Relaxed structures from a DFT study of SiGe (F-43m) with In on 3.12% of the Ge sites (7.3×10²⁰ cm⁻³); ordered alloy, periodic array of neutral dopants, at the undoped r2SCAN lattice

They can include metastable forms, forms that only their symmetry keeps from distorting, and reference structures, such as a clean host or a free molecule. Many lattices were held, and may come from another functional.

A doped cell (31 Ge, 1 In and 32 Si atoms), relaxed in r2SCAN on the undoped crystal's lattice:
64
Lattice="11.0936 0 0 0 11.0936 0 0 0 11.0936" pbc="T T T"
In 0.005 0.002 0.002
Ge 5.553 0.003 0.004
Ge 2.795 2.795 0.013
Ge 0.004 5.551 0.005
Ge 5.553 5.55 0.004
Ge 8.303 8.302 0.012
Si 6.942 1.388 1.388
Si 4.176 4.176 1.386
Si 9.711 4.157 1.386
Si 1.389 6.942 1.388
Si 6.924 6.924 1.389
Si 4.158 9.711 1.385
Si 1.455 1.454 1.455
Si 9.644 9.644 1.452
Ge 2.796 0.013 2.795
Ge 0.012 2.795 2.794
Ge 5.549 2.773 2.773
Ge 2.773 5.548 2.773
Ge 8.324 5.546 2.775
Ge 5.547 8.323 2.774
Ge 11.083 8.304 2.794
Ge 8.304 11.083 2.794
Si 4.177 1.386 4.176
Si 9.712 1.385 4.157
Si 1.387 4.175 4.175
Si 6.935 4.16 4.161
Si 4.16 6.934 4.16
Si 9.711 6.921 4.175
Si 1.387 9.71 4.156
Si 6.921 9.71 4.175
Ge 2.774 2.773 5.548
Ge 8.324 2.774 5.546
Ge 2.775 8.323 5.546
Ge 8.323 8.322 5.547
Ge 0.005 0.003 5.55
Ge 5.552 0.004 5.551
Ge 5.547 5.546 5.552
Ge 0.006 5.551 5.551
Si 1.388 1.388 6.942
Si 6.924 1.389 6.924
Si 4.158 4.158 6.937
Si 9.711 4.175 6.92
Si 1.39 6.924 6.923
Si 6.936 6.936 6.937
Si 4.176 9.71 6.92
Si 9.711 9.71 6.938
Ge 8.303 0.011 8.302
Ge 5.547 2.773 8.324
Ge 11.083 2.794 8.303
Ge 2.773 5.546 8.324
Ge 8.323 5.548 8.322
Ge 0.011 8.302 8.302
Ge 5.549 8.323 8.323
Ge 2.795 11.083 8.302
Si 9.644 1.452 9.644
Si 1.454 9.642 9.642
Si 4.158 1.385 9.711
Si 1.385 4.157 9.711
Si 6.922 4.174 9.71
Si 4.176 6.92 9.71
Si 9.71 6.938 9.71
Si 6.94 9.71 9.71
Ge 8.304 2.794 11.083
Ge 2.796 8.302 11.082
